Relaxed structures: TiAl3

One point defect at a time was put into TiAl3: Al vacancy (next to 10 Al and 2 Ti); Ti vacancy; Al-on-Ti antisite. The perfect cell has 36 atoms. Its lattice was held, and the atoms relaxed.

TiAl3 (Cmmm), relaxed in r2SCAN (VASP):
{"group": "Cmmm", "cell": {"a": 5.466, "b": 8.263, "c": 2.823}, "sites": [["Al", "2c", 0, 0.5, 0.5], ["Al", "4e", 0.25, 0.25, 0], ["Ti", "2d", 0, 0, 0.5]]}

TiAl3 (Cmmm), relaxed in PBEsol (VASP):
{"group": "Cmmm", "cell": {"a": 5.46, "b": 8.239, "c": 2.827}, "sites": [["Al", "2c", 0, 0.5, 0.5], ["Al", "4e", 0.25, 0.25, 0], ["Ti", "2d", 0, 0, 0.5]]}

A neutral Al vacancy (next to 10 Al and 2 Ti) in TiAl3 (Cmmm), 36-atom cell, relaxed in r2SCAN (VASP):
{"group": "Cmmm", "cell": {"a": 8.263, "b": 16.398, "c": 8.469}, "sites": [["Al", "4f", 0.25, 0.25, 0.5], ["Al", "4i", 0, 0.3329, 0], ["Al", "4k", 0, 0, 0.3157], ["Al", "8m", 0.25, 0.25, 0.1672], ["Al", "8n", 0, 0.333, 0.3323], ["Al", "8q", 0.2488, 0.083, 0.5], ["Al", "16r", 0.2496, 0.0832, 0.1647], ["Ti", "2b", 0, 0.5, 0], ["Ti", "4i", 0, 0.1673, 0], ["Ti", "4l", 0, 0.5, 0.3342], ["Ti", "8n", 0, 0.1656, 0.3327]]}

A neutral Al vacancy (next to 10 Al and 2 Ti) in TiAl3 (Cmmm), 36-atom cell, relaxed in PBEsol (VASP):
{"group": "Cmmm", "cell": {"a": 8.239, "b": 16.379, "c": 8.481}, "sites": [["Al", "4e", 0.25, 0.25, 0], ["Al", "4j", 0, 0.1669, 0.5], ["Al", "4l", 0, 0.5, 0.1859], ["Al", "8m", 0.25, 0.25, 0.3328], ["Al", "8n", 0, 0.1669, 0.1677], ["Al", "8p", 0.2481, 0.417, 0], ["Al", "16r", 0.2492, 0.4169, 0.3359], ["Ti", "2d", 0, 0, 0.5], ["Ti", "4j", 0, 0.3321, 0.5], ["Ti", "4k", 0, 0, 0.1653], ["Ti", "8n", 0, 0.3344, 0.1676]]}

A neutral Ti vacancy in TiAl3 (Cmmm), 36-atom cell, relaxed in r2SCAN (VASP):
{"group": "Cmmm", "cell": {"a": 8.263, "b": 16.398, "c": 8.469}, "sites": [["Al", "2b", 0, 0.5, 0], ["Al", "4f", 0.25, 0.25, 0.5], ["Al", "4i", 0, 0.1537, 0], ["Al", "4l", 0, 0.5, 0.3374], ["Al", "8m", 0.25, 0.25, 0.1654], ["Al", "8n", 0, 0.166, 0.3278], ["Al", "8q", 0.2483, 0.0827, 0.5], ["Al", "16r", 0.245, 0.4176, 0.1687], ["Ti", "4i", 0, 0.3313, 0], ["Ti", "4k", 0, 0, 0.322], ["Ti", "8n", 0, 0.3324, 0.3353]]}

A neutral Ti vacancy in TiAl3 (Cmmm), 36-atom cell, relaxed in PBEsol (VASP):
{"group": "Cmmm", "cell": {"a": 8.239, "b": 16.379, "c": 8.481}, "sites": [["Al", "2c", 0, 0.5, 0.5], ["Al", "4e", 0.25, 0.25, 0], ["Al", "4j", 0, 0.1524, 0.5], ["Al", "4l", 0, 0.5, 0.1625], ["Al", "8m", 0.25, 0.25, 0.3349], ["Al", "8n", 0, 0.1661, 0.1727], ["Al", "8p", 0.2481, 0.0828, 0], ["Al", "16r", 0.2444, 0.4176, 0.3314], ["Ti", "4j", 0, 0.3308, 0.5], ["Ti", "4k", 0, 0, 0.1775], ["Ti", "8n", 0, 0.3322, 0.1642]]}

A neutral Al-on-Ti antisite in TiAl3 (Cmmm), 36-atom cell, relaxed in r2SCAN (VASP):
{"group": "Cmmm", "cell": {"a": 8.263, "b": 16.398, "c": 8.469}, "sites": [["Al", "2a", 0, 0, 0], ["Al", "2b", 0, 0.5, 0], ["Al", "4f", 0.25, 0.25, 0.5], ["Al", "4i", 0, 0.167, 0], ["Al", "4l", 0, 0.5, 0.3359], ["Al", "8m", 0.25, 0.25, 0.1674], ["Al", "8n", 0, 0.1669, 0.3321], ["Al", "8q", 0.2484, 0.0825, 0.5], ["Al", "16r", 0.2475, 0.4159, 0.1695], ["Ti", "4i", 0, 0.3344, 0], ["Ti", "4k", 0, 0, 0.323], ["Ti", "8n", 0, 0.3329, 0.3349]]}

A neutral Al-on-Ti antisite in TiAl3 (Cmmm), 36-atom cell, relaxed in PBEsol (VASP):
{"group": "Cmmm", "cell": {"a": 8.239, "b": 16.379, "c": 8.481}, "sites": [["Al", "2c", 0, 0.5, 0.5], ["Al", "2d", 0, 0, 0.5], ["Al", "4e", 0.25, 0.25, 0], ["Al", "4j", 0, 0.1675, 0.5], ["Al", "4l", 0, 0.5, 0.164], ["Al", "8m", 0.25, 0.25, 0.3326], ["Al", "8n", 0, 0.1667, 0.1682], ["Al", "8p", 0.2483, 0.0826, 0], ["Al", "16r", 0.2468, 0.4157, 0.3302], ["Ti", "4j", 0, 0.3345, 0.5], ["Ti", "4k", 0, 0, 0.1767], ["Ti", "8n", 0, 0.3327, 0.1647]]}
